Relaxed structures: HfTaC2

The amount of Cl in HfTaC2 was varied, by putting it in place of one C atom in cells of 28, 16 and 8 atoms. In each cell the atoms and the lattice relaxed.

Cl substituting for C in HfTaC2 (R-3m), 7.14% Cl, relaxed in LDA (VASP):
{"group": "R3", "cell": {"a": 8.488, "c": 15.761}, "sites": [["C", "3a", 0, 0, 0.182], ["C", "9b", 0.0459, 0.2379, 0.3429], ["C", "9b", 0.0531, 0.2381, 0.8451], ["C", "9b", 0.1419, 0.7152, 0.6758], ["C", "9b", 0.1493, 0.7189, 0.1837], ["Cl", "3a", 0, 0, 0.6738], ["Hf", "3a", 0, 0, 0.4288], ["Hf", "9b", 0.0447, 0.2358, 0.0938], ["Hf", "9b", 0.1274, 0.7154, 0.4362], ["Ta", "3a", 0, 0, 0.9294], ["Ta", "9b", 0.0463, 0.265, 0.5887], ["Ta", "9b", 0.1389, 0.7098, 0.9291]]}

Cl substituting for C in HfTaC2 (R-3m), 12.5% Cl, relaxed in LDA (VASP):
{"group": "R3m", "cell": {"a": 6.469, "c": 15.864}, "sites": [["C", "3a", 0, 0, 0.7462], ["C", "9b", 0.1669, 0.3339, 0.5815], ["C", "9b", 0.1673, 0.3346, 0.0875], ["Cl", "3a", 0, 0, 0.2429], ["Hf", "3a", 0, 0, 0.0025], ["Hf", "9b", 0.1762, 0.3523, 0.3396], ["Ta", "3a", 0, 0, 0.5001], ["Ta", "9b", 0.0386, 0.5193, 0.4941]]}

Cl substituting for C in HfTaC2 (R-3m), 25% Cl, relaxed in LDA (VASP) (doubtful):
8
Lattice="-3.1888 0 0 1.5944 -2.7616 0 0 1.8411 11.9417" pbc="T T T"
Cl 0 -1.841 1.244
Ta -1.594 -0.921 3.765
C 0 0 4.81
Hf -1.594 0.921 6.246
C -1.594 -0.921 7.548
Ta 0 0 8.797
C -1.594 0.921 10.076
Hf -1.594 -0.921 11.252
